Relaxed structures: Na2PdH6

Films of Na2PdH6 with (111) faces were cut to different thicknesses. Each has the bulk's composition, and bare surfaces. Indices refer to the conventional cell of the ordered crystal (Fm-3m). The in-plane lattice was held at the bulk's, and all atoms relaxed.

Na2PdH6 (Fm-3m), relaxed in PBEsol:
{"group": "Fm-3m", "cell": {"a": 7.241}, "sites": [["H", "24e", 0, 0, 0.2249], ["Na", "8c", 0.25, 0.25, 0.25], ["Pd", "4a", 0, 0, 0]]}

Na2PdH6 (Fm-3m), relaxed in r2SCAN+rVV10:
{"group": "Fm-3m", "cell": {"a": 7.211}, "sites": [["H", "24e", 0, 0, 0.2252], ["Na", "8c", 0.25, 0.25, 0.25], ["Pd", "4a", 0, 0, 0]]}

The (111) surface of Na2PdH6 (Fm-3m), 4.2 Å film, relaxed in HSE06:
9
Lattice="5.1688 0 0 -2.5844 4.4763 0 0 0 15.0871" pbc="T T F"
H -1.133 2.33 6.585
H 1.133 2.33 6.585
H 0 4.292 6.585
Na 0 0 6.696
Pd 0 2.984 7.544
Na 2.584 1.492 8.391
H 0 1.676 8.502
H -1.133 3.638 8.502
H 1.133 3.638 8.502

The (111) surface of Na2PdH6 (Fm-3m), 4.2 Å film, relaxed in PBEsol:
9
Lattice="5.1203 0 0 -2.5601 4.4343 0 0 0 15.0871" pbc="T T F"
H -1.137 2.3 6.578
H 1.137 2.3 6.578
H 0 4.269 6.578
Na 0 0 6.68
Pd 0 2.956 7.544
Na 2.56 1.478 8.407
H 0 1.643 8.509
H -1.137 3.613 8.509
H 1.137 3.613 8.509

The (111) surface of Na2PdH6 (Fm-3m), 4.2 Å film, relaxed in r2SCAN:
9
Lattice="5.1348 0 0 -2.5674 4.4469 0 0 0 15.0871" pbc="T T F"
H -1.137 2.308 6.585
H 1.137 2.308 6.585
H 0 4.277 6.585
Na 0 0 6.68
Pd 0 2.965 7.544
Na 2.567 1.482 8.407
H 0 1.652 8.502
H -1.137 3.621 8.502
H 1.137 3.621 8.502

The (111) surface of Na2PdH6 (Fm-3m), 4.2 Å film, relaxed in r2SCAN+rVV10:
9
Lattice="5.099 0 0 -2.5495 4.4159 0 0 0 15.0871" pbc="T T F"
H -1.137 2.287 6.585
H 1.137 2.287 6.585
H 0 4.257 6.585
Na 0 0 6.668
Pd 0 2.944 7.544
Na 2.55 1.472 8.42
H 0 1.631 8.502
H -1.137 3.6 8.502
H 1.137 3.6 8.502

The (111) surface of Na2PdH6 (Fm-3m), 8.3 Å film, relaxed in HSE06:
18
Lattice="5.1688 0 0 -2.5844 4.4763 0 0 0 19.2613" pbc="T T F"
H -1.13 2.332 6.559
H 1.13 2.332 6.559
H 0 4.289 6.559
Na 0 0 6.673
Pd 0 2.984 7.511
H 0 1.661 8.454
H -1.146 3.646 8.454
H 1.146 3.646 8.454
Na 2.584 1.492 8.585
Na 0 2.984 10.676
H 1.438 0.831 10.807
H 3.73 0.831 10.807
H 2.584 2.815 10.807
Pd 2.584 1.492 11.75
Na 0 0 12.589
H 2.584 0.187 12.702
H 1.455 2.144 12.702
H 3.714 2.144 12.702

The (111) surface of Na2PdH6 (Fm-3m), 8.3 Å film, relaxed in PBEsol:
18
Lattice="5.1203 0 0 -2.5601 4.4343 0 0 0 19.2613" pbc="T T F"
H -1.136 2.3 6.574
H 1.136 2.3 6.574
H 0 4.268 6.574
Na 0 0 6.676
Pd 0 2.956 7.533
H 0 1.627 8.482
H -1.151 3.621 8.482
H 1.151 3.621 8.482
Na 2.56 1.478 8.591
Na 0 2.956 10.67
H 1.409 0.814 10.78
H 3.711 0.814 10.78
H 2.56 2.807 10.78
Pd 2.56 1.478 11.728
Na 0 0 12.585
H 2.56 0.166 12.688
H 1.424 2.134 12.688
H 3.696 2.134 12.688

The (111) surface of Na2PdH6 (Fm-3m), 8.3 Å film, relaxed in r2SCAN:
18
Lattice="5.1348 0 0 -2.5674 4.4469 0 0 0 19.2613" pbc="T T F"
H -1.135 2.309 6.571
H 1.135 2.309 6.571
H 0 4.275 6.571
Na 0 0 6.671
Pd 0 2.965 7.523
H 0 1.639 8.468
H -1.148 3.628 8.468
H 1.148 3.628 8.468
Na 2.567 1.482 8.592
Na 0 2.965 10.67
H 1.419 0.819 10.794
H 3.716 0.819 10.794
H 2.567 2.808 10.794
Pd 2.567 1.482 11.738
Na 0 0 12.59
H 2.567 0.172 12.691
H 1.433 2.137 12.691
H 3.702 2.137 12.691

The (111) surface of Na2PdH6 (Fm-3m), 8.3 Å film, relaxed in r2SCAN+rVV10:
18
Lattice="5.099 0 0 -2.5495 4.4159 0 0 0 19.2613" pbc="T T F"
H -1.136 2.288 6.583
H 1.136 2.288 6.583
H 0 4.255 6.583
Na 0 0 6.671
Pd 0 2.944 7.536
H 0 1.618 8.48
H -1.148 3.607 8.48
H 1.148 3.607 8.48
Na 2.55 1.472 8.599
Na 0 2.944 10.662
H 1.401 0.809 10.781
H 3.698 0.809 10.781
H 2.55 2.798 10.781
Pd 2.55 1.472 11.726
Na 0 0 12.591
H 2.55 0.161 12.678
H 1.414 2.128 12.678
H 3.685 2.128 12.678

The (111) surface of Na2PdH6 (Fm-3m), 12.5 Å film, relaxed in HSE06:
27
Lattice="5.1688 0 0 -2.5844 4.4763 0 0 0 23.4355" pbc="T T F"
H -1.13 2.332 6.545
H 1.13 2.332 6.545
H 0 4.289 6.545
Na 0 0 6.658
Pd 0 2.984 7.497
H 0 1.662 8.44
H -1.145 3.646 8.44
H 1.145 3.646 8.44
Na 2.584 1.492 8.563
Na 0 2.984 10.662
H 1.439 0.831 10.784
H 3.729 0.831 10.784
H 2.584 2.814 10.784
Pd 2.584 1.492 11.718
H 2.584 0.17 12.652
H 1.439 2.153 12.652
H 3.729 2.153 12.652
Na 0 0 12.774
Na 2.584 1.492 14.873
H 0 1.323 14.995
H -1.439 3.815 14.995
H 1.439 3.815 14.995
Pd 0 0 15.938
Na 0 2.984 16.778
H 1.13 0.652 16.891
H 4.039 0.652 16.891
H 2.584 3.171 16.891

The (111) surface of Na2PdH6 (Fm-3m), 12.5 Å film, relaxed in PBEsol:
27
Lattice="5.1203 0 0 -2.5601 4.4343 0 0 0 23.4355" pbc="T T F"
H -1.136 2.301 6.552
H 1.136 2.301 6.552
H 0 4.267 6.552
Na 0 0 6.655
Pd 0 2.956 7.511
H 0 1.627 8.459
H -1.151 3.621 8.459
H 1.151 3.621 8.459
Na 2.56 1.478 8.573
Na 0 2.956 10.662
H 1.409 0.813 10.778
H 3.712 0.813 10.778
H 2.56 2.808 10.778
Pd 2.56 1.478 11.718
H 2.56 0.149 12.658
H 1.409 2.143 12.658
H 3.712 2.143 12.658
Na 0 0 12.774
Na 2.56 1.478 14.863
H 0 1.329 14.976
H -1.409 3.77 14.976
H 1.409 3.77 14.976
Pd 0 0 15.924
Na 0 2.956 16.781
H 1.136 0.656 16.884
H 3.985 0.656 16.884
H 2.56 3.123 16.884

The (111) surface of Na2PdH6 (Fm-3m), 12.5 Å film, relaxed in r2SCAN:
27
Lattice="5.1348 0 0 -2.5674 4.4469 0 0 0 23.4355" pbc="T T F"
H -1.135 2.309 6.564
H 1.135 2.309 6.564
H 0 4.275 6.564
Na 0 0 6.663
Pd 0 2.965 7.516
H 0 1.639 8.461
H -1.148 3.627 8.461
H 1.148 3.627 8.461
Na 2.567 1.482 8.578
Na 0 2.965 10.665
H 1.42 0.82 10.781
H 3.715 0.82 10.781
H 2.567 2.808 10.781
Pd 2.567 1.482 11.718
H 2.567 0.157 12.654
H 1.42 2.145 12.654
H 3.715 2.145 12.654
Na 0 0 12.771
Na 2.567 1.482 14.858
H 0 1.326 14.975
H -1.419 3.784 14.975
H 1.419 3.784 14.975
Pd 0 0 15.919
Na 0 2.965 16.772
H 1.135 0.655 16.872
H 4 0.655 16.872
H 2.567 3.136 16.872

The (111) surface of Na2PdH6 (Fm-3m), 12.5 Å film, relaxed in r2SCAN+rVV10:
27
Lattice="5.099 0 0 -2.5495 4.4159 0 0 0 23.4355" pbc="T T F"
H -1.136 2.288 6.582
H 1.136 2.288 6.582
H 0 4.255 6.582
Na 0 0 6.671
Pd 0 2.944 7.536
H 0 1.618 8.48
H -1.148 3.607 8.48
H 1.148 3.607 8.48
Na 2.55 1.472 8.594
Na 0 2.944 10.667
H 1.401 0.809 10.781
H 3.698 0.809 10.781
H 2.55 2.798 10.781
Pd 2.55 1.472 11.718
H 2.55 0.146 12.655
H 1.401 2.135 12.655
H 3.698 2.135 12.655
Na 0 0 12.768
Na 2.55 1.472 14.841
H 0 1.326 14.955
H -1.401 3.753 14.955
H 1.401 3.753 14.955
Pd 0 0 15.9
Na 0 2.944 16.765
H 1.136 0.656 16.853
H 3.963 0.656 16.853
H 2.55 3.104 16.853

The (111) surface of Na2PdH6 (Fm-3m), 16.7 Å film, relaxed in HSE06:
36
Lattice="5.1688 0 0 -2.5844 4.4763 0 0 0 27.6097" pbc="T T F"
H -1.13 2.332 6.542
H 1.13 2.332 6.542
H 0 4.289 6.542
Na 0 0 6.654
Pd 0 2.984 7.494
H 0 1.661 8.438
H -1.146 3.646 8.438
H 1.146 3.646 8.438
Na 2.584 1.492 8.557
Na 0 2.984 10.655
H 1.439 0.831 10.774
H 3.73 0.831 10.774
H 2.584 2.815 10.774
Pd 2.584 1.492 11.707
H 2.584 0.17 12.641
H 1.44 2.153 12.641
H 3.729 2.153 12.641
Na 0 0 12.753
Na 2.584 1.492 14.857
H 0 1.322 14.968
H -1.439 3.815 14.968
H 1.439 3.815 14.968
Pd 0 0 15.902
H 1.145 0.661 16.836
H 4.023 0.661 16.836
H 2.584 3.154 16.836
Na 0 2.984 16.955
Na 0 0 19.052
H -1.146 2.323 19.172
H 1.146 2.323 19.172
H 0 4.307 19.172
Pd 0 2.984 20.115
Na 2.584 1.492 20.956
H 0 1.679 21.067
H -1.13 3.637 21.067
H 1.13 3.637 21.067

The (111) surface of Na2PdH6 (Fm-3m), 16.7 Å film, relaxed in PBEsol:
36
Lattice="5.1203 0 0 -2.5601 4.4343 0 0 0 27.6097" pbc="T T F"
H -1.135 2.301 6.497
H 1.135 2.301 6.497
H 0 4.267 6.497
Na 0 0 6.601
Pd 0 2.956 7.458
H 0 1.627 8.405
H -1.151 3.621 8.405
H 1.151 3.621 8.405
Na 2.56 1.478 8.526
Na 0 2.956 10.62
H 1.409 0.814 10.744
H 3.711 0.814 10.744
H 2.56 2.807 10.744
Pd 2.56 1.478 11.685
H 2.56 0.149 12.625
H 1.409 2.143 12.625
H 3.711 2.143 12.625
Na 0 0 12.752
Na 2.56 1.478 14.857
H 0 1.329 14.984
H -1.409 3.77 14.984
H 1.409 3.77 14.984
Pd 0 0 15.925
H 1.151 0.664 16.866
H 3.969 0.664 16.866
H 2.56 3.105 16.866
Na 0 2.956 16.99
Na 0 0 19.083
H -1.151 2.292 19.204
H 1.151 2.292 19.204
H 0 4.285 19.204
Pd 0 2.956 20.152
Na 2.56 1.478 21.009
H 0 1.645 21.112
H -1.135 3.612 21.112
H 1.135 3.612 21.112

The (111) surface of Na2PdH6 (Fm-3m), 16.7 Å film, relaxed in r2SCAN:
36
Lattice="5.1348 0 0 -2.5674 4.4469 0 0 0 27.6097" pbc="T T F"
H -1.135 2.31 6.54
H 1.135 2.31 6.54
H 0 4.275 6.54
Na 0 0 6.641
Pd 0 2.965 7.493
H 0 1.639 8.438
H -1.148 3.627 8.438
H 1.148 3.627 8.438
Na 2.567 1.482 8.558
Na 0 2.965 10.646
H 1.42 0.82 10.766
H 3.715 0.82 10.766
H 2.567 2.807 10.766
Pd 2.567 1.482 11.703
H 2.567 0.158 12.64
H 1.42 2.145 12.64
H 3.715 2.145 12.64
Na 0 0 12.755
Na 2.567 1.482 14.854
H 0 1.325 14.97
H -1.42 3.784 14.97
H 1.42 3.784 14.97
Pd 0 0 15.907
H 1.148 0.663 16.844
H 3.987 0.663 16.844
H 2.567 3.122 16.844
Na 0 2.965 16.963
Na 0 0 19.052
H -1.148 2.302 19.172
H 1.148 2.302 19.172
H 0 4.29 19.172
Pd 0 2.965 20.116
Na 2.567 1.482 20.969
H 0 1.654 21.069
H -1.135 3.62 21.069
H 1.135 3.62 21.069

The (111) surface of Na2PdH6 (Fm-3m), 16.7 Å film, relaxed in r2SCAN+rVV10:
36
Lattice="5.099 0 0 -2.5495 4.4159 0 0 0 27.6097" pbc="T T F"
Na 0 0 6.648
H -1.135 2.288 6.559
H 1.135 2.288 6.559
H 0 4.255 6.559
Pd 0 2.944 7.512
H 0 1.618 8.456
H -1.148 3.607 8.456
H 1.148 3.607 8.456
Na 2.55 1.472 8.576
Na 0 2.944 10.651
H 1.401 0.809 10.77
H 3.698 0.809 10.77
H 2.55 2.798 10.77
Pd 2.55 1.472 11.708
H 2.55 0.146 12.646
H 1.401 2.135 12.646
H 3.698 2.135 12.646
Na 0 0 12.761
Na 2.55 1.472 14.849
H 0 1.326 14.964
H -1.401 3.753 14.964
H 1.401 3.753 14.964
Pd 0 0 15.902
H 1.148 0.663 16.84
H 3.951 0.663 16.84
H 2.55 3.09 16.84
Na 0 2.944 16.959
Na 0 0 19.034
H -1.148 2.281 19.153
H 1.148 2.281 19.153
H 0 4.27 19.153
Pd 0 2.944 20.098
Na 2.55 1.472 20.961
H 0 1.633 21.051
H -1.135 3.599 21.051
H 1.135 3.599 21.051
